Relaxed structures: Mg3Zn4S5Se2

Shear strain was applied to Mg3Zn4S5Se2 between [0001] and [11-20]. The strain is the decrease of the right angle between them, in hundredths of a radian. Indices refer to the conventional cell of the ordered crystal (R3m). Only the atoms relaxed in the strained cells.

Mg3Zn4S5Se2 (R3m), relaxed in HSE06:
{"group": "R3m", "cell": {"a": 3.955, "c": 68.372}, "sites": [["Mg", "3a", 0, 0, 0.0033], ["Mg", "3a", 0, 0, 0.2841], ["Mg", "3a", 0, 0, 0.5242], ["S", "3a", 0, 0, 0.0392], ["S", "3a", 0, 0, 0.4628], ["S", "3a", 0, 0, 0.5601], ["S", "3a", 0, 0, 0.751], ["S", "3a", 0, 0, 0.9386], ["Se", "3a", 0, 0, 0.3216], ["Se", "3a", 0, 0, 0.8427], ["Zn", "3a", 0, 0, 0.4283], ["Zn", "3a", 0, 0, 0.7166], ["Zn", "3a", 0, 0, 0.8067], ["Zn", "3a", 0, 0, 0.9042]]}

Mg3Zn4S5Se2 (R3m), +1.2% shear strain between [0001] and [11-20], relaxed in HSE06:
14
Lattice="0.0118 1.9773 -3.4248 0.0236 3.9546 0 22.7794 -1.8398 -1.1416" pbc="T T T"
S 4.212 2.014 -3.424
Zn 6.559 2.024 -3.424
Se 10.768 2.047 -3.425
Zn 13.232 2.068 -3.425
S 17.039 2.072 -3.425
Zn 19.386 2.079 -3.425
S 13.942 0.088 -2.283
Zn 16.295 0.096 -2.283
S 7.311 3.999 -2.283
Mg 9.764 4.028 -2.283
Se 0.812 1.964 -1.143
Mg 3.38 2.017 -1.141
S 20.125 2.077 -1.142
Mg 22.577 2.105 -1.143

Mg3Zn4S5Se2 (R3m), +1.2% shear strain between [0001] and [11-20], relaxed in PBEsol:
14
Lattice="0.0117 1.9566 -3.3889 0.0235 3.9131 0 22.6655 -1.8205 -1.1296" pbc="T T T"
S 4.221 1.994 -3.389
Zn 6.539 1.998 -3.388
Se 10.758 2.025 -3.389
Zn 13.191 2.049 -3.389
S 16.939 2.052 -3.389
Zn 19.258 2.058 -3.389
S 13.885 0.09 -2.259
Zn 16.213 0.098 -2.259
S 7.273 3.951 -2.259
Mg 9.723 3.986 -2.26
Se 0.806 1.942 -1.131
Mg 3.364 1.998 -1.129
S 19.978 2.055 -1.129
Mg 22.426 2.083 -1.131

Mg3Zn4S5Se2 (R3m), +1.2% shear strain between [0001] and [11-20], relaxed in r2SCAN:
14
Lattice="0.0118 1.9684 -3.4094 0.0235 3.9368 0 22.7119 -1.8315 -1.1365" pbc="T T T"
S 4.212 2.005 -3.409
Zn 6.544 2.014 -3.409
Se 10.754 2.038 -3.41
Zn 13.203 2.06 -3.409
S 16.981 2.063 -3.409
Zn 19.313 2.07 -3.409
S 13.907 0.089 -2.273
Zn 16.247 0.096 -2.273
S 7.291 3.98 -2.272
Mg 9.744 4.01 -2.273
Se 0.806 1.955 -1.138
Mg 3.369 2.008 -1.136
S 20.045 2.068 -1.136
Mg 22.496 2.096 -1.138

Mg3Zn4S5Se2 (R3m), +2.4% shear strain between [0001] and [11-20], relaxed in HSE06:
14
Lattice="0.0236 1.9773 -3.4248 0.0472 3.9546 0 22.7676 -1.7023 -1.1416" pbc="T T T"
S 4.224 2.051 -3.423
Zn 6.571 2.071 -3.423
Se 10.78 2.117 -3.425
Zn 13.243 2.159 -3.424
S 17.05 2.166 -3.424
Zn 19.398 2.181 -3.425
S 13.942 0.176 -2.282
Zn 16.295 0.192 -2.283
S 7.335 4.043 -2.281
Mg 9.788 4.101 -2.283
Se 0.824 1.95 -1.146
Mg 3.392 2.057 -1.141
S 20.137 2.177 -1.142
Mg 22.588 2.233 -1.146

Mg3Zn4S5Se2 (R3m), +2.4% shear strain between [0001] and [11-20], relaxed in PBEsol:
14
Lattice="0.0235 1.9566 -3.3889 0.047 3.9131 0 22.6538 -1.6844 -1.1296" pbc="T T T"
S 4.233 2.041 -3.387
Zn 6.55 2.052 -3.386
Se 10.77 2.104 -3.39
Zn 13.203 2.143 -3.388
S 16.95 2.141 -3.388
Zn 19.27 2.147 -3.388
S 13.885 0.179 -2.258
Zn 16.213 0.189 -2.259
S 7.297 4.002 -2.256
Mg 9.746 4.07 -2.26
Se 0.819 1.912 -1.136
Mg 3.375 2.048 -1.128
S 19.989 2.142 -1.13
Mg 22.437 2.195 -1.135

Mg3Zn4S5Se2 (R3m), +2.4% shear strain between [0001] and [11-20], relaxed in r2SCAN:
14
Lattice="0.0235 1.9684 -3.4094 0.0471 3.9368 0 22.7001 -1.6946 -1.1365" pbc="T T T"
S 4.223 2.043 -3.408
Zn 6.556 2.061 -3.407
Se 10.766 2.109 -3.41
Zn 13.214 2.151 -3.409
S 16.993 2.156 -3.409
Zn 19.325 2.169 -3.409
S 13.907 0.177 -2.272
Zn 16.247 0.191 -2.272
S 7.314 4.024 -2.27
Mg 9.767 4.085 -2.273
Se 0.818 1.939 -1.141
Mg 3.38 2.049 -1.135
S 20.057 2.165 -1.137
Mg 22.508 2.222 -1.141

Mg3Zn4S5Se2 (R3m), +3.6% shear strain between [0001] and [11-20], relaxed in HSE06:
14
Lattice="0.0354 1.9773 -3.4248 0.0708 3.9546 0 22.7558 -1.5648 -1.1416" pbc="T T T"
S 4.235 2.088 -3.422
Zn 6.583 2.118 -3.42
Se 10.792 2.186 -3.425
Zn 13.255 2.25 -3.423
S 17.062 2.261 -3.424
Zn 19.41 2.282 -3.425
S 13.942 0.265 -2.281
Zn 16.295 0.288 -2.282
S 7.359 4.088 -2.278
Mg 9.811 4.175 -2.283
Se 0.837 1.937 -1.152
Mg 22.6 2.361 -1.151
Mg 3.403 2.097 -1.139
S 20.149 2.277 -1.143

Mg3Zn4S5Se2 (R3m), +3.6% shear strain between [0001] and [11-20], relaxed in PBEsol:
14
Lattice="0.0352 1.9566 -3.3889 0.0704 3.9131 0 22.642 -1.5484 -1.1296" pbc="T T T"
S 4.244 2.081 -3.384
Zn 6.562 2.098 -3.384
Se 10.782 2.176 -3.391
Zn 13.215 2.236 -3.387
S 16.962 2.234 -3.388
Zn 19.282 2.244 -3.388
S 13.885 0.269 -2.257
Zn 16.212 0.285 -2.258
S 7.321 4.044 -2.253
Mg 9.769 4.146 -2.261
Se 0.832 1.893 -1.142
Mg 3.386 2.093 -1.126
S 20.002 2.236 -1.129
Mg 22.449 2.316 -1.141

Mg3Zn4S5Se2 (R3m), +3.6% shear strain between [0001] and [11-20], relaxed in r2SCAN:
14
Lattice="0.0353 1.9684 -3.4094 0.0706 3.9368 0 22.6883 -1.5577 -1.1365" pbc="T T T"
S 4.235 2.081 -3.406
Zn 6.567 2.108 -3.404
Se 10.778 2.179 -3.41
Zn 13.226 2.242 -3.408
S 17.005 2.25 -3.409
Zn 19.337 2.269 -3.409
S 13.907 0.265 -2.271
Zn 16.247 0.287 -2.272
S 7.338 4.068 -2.267
Mg 9.79 4.159 -2.273
Se 0.831 1.925 -1.147
Mg 3.392 2.09 -1.134
S 20.069 2.263 -1.137
Mg 22.519 2.348 -1.147
